Computed properties of TiW2Pt2Al3 (P4mm)

This crystal was modelled from TiRu2Pt2Al3 (P4mm; itself made from RuAl by substitution) by replacing Ru by W.

The geometry is from r2SCAN (our DFT code, 500 eV cutoff) under symmetry constraints. Values from the hybrid HSE06 (our DFT code), PBEsol (our DFT code) and the hybrid HISS+SOC (our DFT code) follow a separate relaxation.

Computing times, on virtual CPUs of a shared Intel Xeon server
Method | k-points | One run
r2SCAN (our DFT code) | 12×12×3 | 82 s on 1 CPU
r2SCAN (VASP) | 12×12×3 | not given
PBEsol (our DFT code) | 12×12×3 | 69 s on 1 CPU
r2SCAN-L (VASP) | 12×12×3 | not given
r2SCAN+SOC (our DFT code) | 12×12×3 | 2.6 min on 2 CPUs
HSE06 (our DFT code) | 10×10×3 | 2.1 min on 4 CPUs
HISS+SOC (our DFT code) | 10×10×3 | 4.5 min on 16 CPUs
One run is the wall time to compute the 8-atom cell from scratch, at fixed geometry with those k-points, plus any analysis of its bands, orbitals and charges, which differs between methods.

A machine-learned potential finds that this structure, once disturbed, distorts and gains at least 11 meV per atom. HSE06 tends to make a metal's bands too wide and its moments too large, so a GGA is often nearer to measurement. HISS+SOC tends to make a metal's bands too wide and its moments too large, so a GGA is often nearer to measurement. HISS is a doubly range-separated hybrid on PBE, with exact exchange only at middle range. The density of states is a broadened average over interpolated bands, and can be 20% or more from the value at the Fermi level itself.

Tetragonal, P4mm (No. 99), with a = 3.246 Å, c = 11.503 Å
Al 1a (0, 0, 0.9977), 1a (0, 0, 0.7459), 1a (0, 0, 0.5025)
Ti 1a (0, 0, 0.2540)
W 1b (1/2, 1/2, 0.6147), 1b (1/2, 1/2, 0.3883)
Pt 1b (1/2, 1/2, 0.8749), 1b (1/2, 1/2, 0.1219)

At 0 K, PBEsol finds no imaginary vibration at the zone centre, though the machine-learned potential MACE-MPA-0 finds it unstable, with imaginary vibration in a supercell of 32 atoms (down to 78i cm⁻¹).

Property | Method and value
Formation energy (eV/atom) | r2SCAN gives −0.449, HSE06 gives −0.488, PBEsol gives −0.416
Volume per atom (Å³) | r2SCAN gives 15.15, HSE06 gives 15.14, PBEsol gives 14.96, HISS+SOC gives 14.99
Bulk modulus (GPa) | PBEsol gives 193
Density of states at E_F (states/eV per atom) | r2SCAN gives 0.43, HSE06 gives 0.33, PBEsol gives 0.50, HISS+SOC gives 0.28
Shear modulus (GPa) | PBEsol gives 64
Highest phonon at Γ (cm⁻¹) | PBEsol gives 368

It has no band gap in r2SCAN. It has none in HSE06 or HISS+SOC either. The machine-learned potential MACE-MPA-0 disagrees on the shear modulus, giving 33 GPa.